Relaxed structures: Ca4S3

Films of Ca4S3 were cut with (11-20) or (10-11) faces. Each has the bulk's composition, and bare surfaces. The in-plane lattice was held at the bulk's, and all atoms relaxed.

Ca4S3 (R-3m), relaxed in r2SCAN+D3(BJ)-ATM (our DFT code):
{"group": "R-3m", "cell": {"a": 3.982, "c": 39.21}, "sites": [["Ca", "6c", 0, 0, 0.1258], ["Ca", "6c", 0, 0, 0.375], ["S", "3a", 0, 0, 0], ["S", "6c", 0, 0, 0.2493]]}

Ca4S3 (R-3m), relaxed in LDA (SIESTA):
{"group": "R-3m", "cell": {"a": 3.904, "c": 38.409}, "sites": [["Ca", "6c", 0, 0, 0.1258], ["Ca", "6c", 0, 0, 0.375], ["S", "3a", 0, 0, 0], ["S", "6c", 0, 0, 0.2488]]}

The (11-20) surface of Ca4S3 (R-3m), 9.9 Å film, relaxed in r2SCAN (our DFT code):
35
Lattice="13.3387 -0.0002 0 -1.2015 6.8293 0 0 0 20.9125" pbc="T T F"
S 3.023 1.522 6.498
S -0.601 3.415 6.458
S 9.114 5.307 6.498
Ca 11.519 0.948 6.626
Ca 7.857 2.919 6.596
Ca 4.28 3.91 6.596
Ca 0.618 5.881 6.626
Ca 4.857 0.776 8.412
S 9.658 1.797 8.44
Ca 1.21 2.514 8.394
Ca 10.927 4.315 8.394
S 2.479 5.032 8.44
Ca 7.28 6.053 8.412
S 0 0 8.455
Ca 11.508 0.898 10.456
S 3.069 1.643 10.456
Ca 7.823 2.636 10.456
S -0.601 3.415 10.456
Ca 4.315 4.193 10.456
S 9.068 5.187 10.456
Ca 0.629 5.931 10.456
S 0 0 12.457
Ca 4.857 0.776 12.501
S 9.658 1.797 12.473
Ca 1.21 2.514 12.518
Ca 10.927 4.315 12.518
S 2.479 5.032 12.473
Ca 7.28 6.053 12.501
Ca 11.519 0.948 14.287
Ca 7.857 2.919 14.316
Ca 4.28 3.91 14.316
Ca 0.618 5.881 14.287
S 3.023 1.522 14.414
S 9.114 5.307 14.414
S -0.601 3.415 14.454

The (11-20) surface of Ca4S3 (R-3m), 9.9 Å film, relaxed in PBEsol (our DFT code):
35
Lattice="13.1826 0 0 -1.1873 6.7488 0 0 0 20.9125" pbc="T T F"
S 3.009 1.511 6.529
S -0.594 3.374 6.486
S 8.986 5.238 6.529
Ca 11.39 0.936 6.67
Ca 7.774 2.87 6.651
Ca 4.221 3.878 6.651
Ca 0.606 5.813 6.67
Ca 1.191 2.488 8.424
Ca 10.804 4.26 8.424
S 0 0 8.477
Ca 4.79 0.777 8.45
S 9.542 1.767 8.466
S 2.453 4.982 8.466
Ca 7.205 5.972 8.45
Ca 11.381 0.885 10.456
S 3.031 1.635 10.456
Ca 7.737 2.598 10.456
S -0.594 3.374 10.456
Ca 4.259 4.151 10.456
S 8.964 5.114 10.456
Ca 0.614 5.864 10.456
S 0 0 12.435
S 9.542 1.767 12.446
S 2.453 4.982 12.446
Ca 4.79 0.777 12.462
Ca 1.191 2.488 12.489
Ca 10.804 4.26 12.489
Ca 7.205 5.972 12.462
Ca 11.39 0.936 14.242
Ca 0.606 5.813 14.242
Ca 7.774 2.87 14.262
Ca 4.221 3.878 14.262
S 3.009 1.511 14.383
S -0.594 3.374 14.426
S 8.986 5.238 14.383

The (11-20) surface of Ca4S3 (R-3m), 9.9 Å film, relaxed in r2SCAN+D3(BJ)-ATM (our DFT code):
35
Lattice="13.2702 0.0004 0 -1.195 6.7926 0 0 0 20.9125" pbc="T T F"
S 3.012 1.527 6.504
S -0.598 3.396 6.463
S 9.063 5.266 6.504
Ca 11.459 0.937 6.631
Ca 7.815 2.877 6.606
Ca 4.26 3.916 6.606
Ca 0.616 5.856 6.631
Ca 4.837 0.787 8.421
Ca 1.204 2.506 8.404
Ca 10.871 4.287 8.404
Ca 7.238 6.006 8.421
S 0 0 8.464
S 9.609 1.777 8.451
S 2.467 5.016 8.451
Ca 11.45 0.888 10.456
S 3.054 1.645 10.456
Ca 7.777 2.608 10.456
S -0.598 3.396 10.456
Ca 4.299 4.185 10.456
S 9.022 5.148 10.456
Ca 0.625 5.905 10.456
S 0 0 12.449
Ca 4.837 0.787 12.491
S 9.609 1.777 12.462
Ca 1.204 2.506 12.508
Ca 10.871 4.287 12.508
S 2.467 5.016 12.462
Ca 7.238 6.006 12.491
Ca 11.459 0.937 14.282
Ca 7.815 2.877 14.306
Ca 4.26 3.916 14.306
Ca 0.616 5.856 14.282
S 3.012 1.527 14.408
S -0.598 3.396 14.449
S 9.063 5.266 14.408

The (11-20) surface of Ca4S3 (R-3m), 9.9 Å film, relaxed in LDA (SIESTA):
35
Lattice="12.9997 -0.0018 0 -1.1718 6.6605 0 0 0 20.9125" pbc="T T F"
S 3.019 1.51 6.541
S -0.586 3.33 6.496
S 8.809 5.149 6.541
Ca 11.226 0.911 6.707
Ca 7.64 2.781 6.747
Ca 4.188 3.877 6.747
Ca 0.602 5.748 6.707
Ca 1.176 2.465 8.437
Ca 10.652 4.194 8.437
S 0 0 8.493
Ca 4.729 0.788 8.5
S 9.416 1.722 8.506
S 2.412 4.936 8.506
Ca 7.099 5.871 8.5
Ca 11.231 0.862 10.456
S 2.981 1.638 10.456
Ca 7.613 2.535 10.456
S -0.586 3.33 10.456
Ca 4.215 4.124 10.456
S 8.847 5.021 10.456
Ca 0.597 5.797 10.456
S 0 0 12.419
Ca 4.729 0.788 12.412
S 9.416 1.722 12.406
S 2.412 4.936 12.406
Ca 7.099 5.871 12.412
Ca 1.176 2.465 12.476
Ca 10.652 4.194 12.476
Ca 11.226 0.911 14.205
Ca 7.64 2.781 14.165
Ca 4.188 3.877 14.165
Ca 0.602 5.748 14.205
S 3.019 1.51 14.371
S -0.586 3.33 14.416
S 8.809 5.149 14.371

The (10-11) surface of Ca4S3 (R-3m), 10.2 Å film, relaxed in r2SCAN+D3(BJ)-ATM (our DFT code):
21
Lattice="13.2702 0.0003 0 -0.5975 3.9369 0 0 0 22.3843" pbc="T T F"
S 10.389 3.591 6.324
Ca 2.661 0.404 6.912
Ca 9.266 1.406 7.048
S 0.826 2.139 7.736
Ca 5.436 2.839 8.296
Ca 11.893 3.819 8.495
S 4.074 0.618 9.293
S 10.482 1.591 9.687
Ca 1.968 2.312 10.292
Ca 8.548 3.311 10.57
S 0.598 0.091 11.192
Ca 5.32 0.807 11.814
Ca 11.9 1.806 12.092
S 3.386 2.528 12.697
S 9.794 3.5 13.091
Ca 1.975 0.3 13.889
Ca 8.432 1.28 14.088
S -0.228 1.979 14.648
Ca 4.602 2.712 15.336
Ca 11.207 3.715 15.472
S 3.479 0.528 16.06

The (10-11) surface of Ca4S3 (R-3m), 10.2 Å film, relaxed in LDA (SIESTA):
21
Lattice="12.9997 -0.0016 0 -0.5859 3.8603 0 0 0 22.3843" pbc="T T F"
S 10.161 3.517 6.41
Ca 2.658 0.403 7.022
Ca 9.058 1.375 7.195
S 0.805 2.097 7.789
Ca 5.34 2.785 8.311
Ca 11.65 3.743 8.564
S 4.011 0.609 9.35
S 10.252 1.556 9.721
Ca 1.944 2.27 10.3
Ca 8.317 3.237 10.588
S 0.585 0.089 11.192
Ca 5.267 0.799 11.796
Ca 11.641 1.767 12.085
S 3.332 2.48 12.664
S 9.574 3.428 13.035
Ca 1.934 0.294 13.82
Ca 8.245 1.251 14.073
S -0.22 1.941 14.595
Ca 4.526 2.662 15.19
Ca 10.927 3.633 15.363
S 3.424 0.52 15.975
